Relaxed structures: PtMoTe4

In PtMoTe4, every Pt atom was replaced by Pd or Sn. Each began in the structure of PtMoTe4, and the atoms and the lattice relaxed within its symmetry.

PtMoTe4 (P2/m), unstable to distortion according to a learned potential, relaxed in r2SCAN+rVV10 (VASP):
{"group": "P2/m", "cell": {"a": 5.864, "b": 3.769, "c": 7.075, "beta": 92.01}, "sites": [["Mo", "1a", 0, 0, 0], ["Pt", "1f", 0, 0.5, 0.5], ["Te", "2m", 0.2474, 0, 0.3317], ["Te", "2n", 0.2625, 0.5, 0.8303]]}

PtMoTe4 (P2/m), unstable to distortion according to a learned potential, relaxed in optB88-vdW (CP2K):
{"group": "P2/m", "cell": {"a": 6.024, "b": 3.83, "c": 7.153, "beta": 92.12}, "sites": [["Mo", "1a", 0, 0, 0], ["Pt", "1f", 0, 0.5, 0.5], ["Te", "2m", 0.2471, 0, 0.3319], ["Te", "2n", 0.2616, 0.5, 0.8328]]}

PdMoTe4 (P2/m), unstable to distortion according to a learned potential, relaxed in rev-vdW-DF2 (VASP):
{"group": "P2/m", "cell": {"a": 5.842, "b": 3.689, "c": 7.124, "beta": 93.72}, "sites": [["Mo", "1a", 0, 0, 0], ["Pd", "1f", 0, 0.5, 0.5], ["Te", "2m", 0.2546, 0, 0.3321], ["Te", "2n", 0.2745, 0.5, 0.8413]]}

PdMoTe4 (P2/m), unstable to distortion according to a learned potential, relaxed in optB88-vdW (CP2K):
{"group": "P2/m", "cell": {"a": 6.046, "b": 3.778, "c": 7.161, "beta": 93.49}, "sites": [["Mo", "1a", 0, 0, 0], ["Pd", "1f", 0, 0.5, 0.5], ["Te", "2m", 0.25, 0, 0.3331], ["Te", "2n", 0.2676, 0.5, 0.8423]]}

SnMoTe4 (P2/m), unstable to distortion according to a learned potential, relaxed in optB88-vdW (CP2K):
{"group": "P2/m", "cell": {"a": 6.317, "b": 3.79, "c": 7.715, "beta": 95.43}, "sites": [["Mo", "1a", 0, 0, 0], ["Sn", "1f", 0, 0.5, 0.5], ["Te", "2m", 0.2761, 0, 0.2957], ["Te", "2n", 0.2572, 0.5, 0.8565]]}

PdMoTe4 (P2/m), held on the lattice of PtMoTe4, relaxed in r2SCAN+rVV10 (VASP):
{"group": "P2/m", "cell": {"a": 5.865, "b": 3.769, "c": 7.075, "beta": 92.0}, "sites": [["Mo", "1a", 0, 0, 0], ["Pd", "1f", 0, 0.5, 0.5], ["Te", "2m", 0.2483, 0, 0.3311], ["Te", "2n", 0.2689, 0.5, 0.8377]]}

PdMoTe4 (P2/m), held on the lattice of PtMoTe4, relaxed in rev-vdW-DF2 (VASP):
{"group": "P2/m", "cell": {"a": 5.8, "b": 3.753, "c": 7.122, "beta": 92.34}, "sites": [["Mo", "1a", 0, 0, 0], ["Pd", "1f", 0, 0.5, 0.5], ["Te", "2m", 0.2529, 0, 0.3302], ["Te", "2n", 0.2738, 0.5, 0.8387]]}

PdMoTe4 (P2/m), held on the lattice of PtMoTe4, relaxed in optB88-vdW (CP2K):
{"group": "P2/m", "cell": {"a": 6.027, "b": 3.83, "c": 7.153, "beta": 92.16}, "sites": [["Mo", "1a", 0, 0, 0], ["Pd", "1f", 0, 0.5, 0.5], ["Te", "2m", 0.2488, 0, 0.3305], ["Te", "2n", 0.2664, 0.5, 0.8388]]}
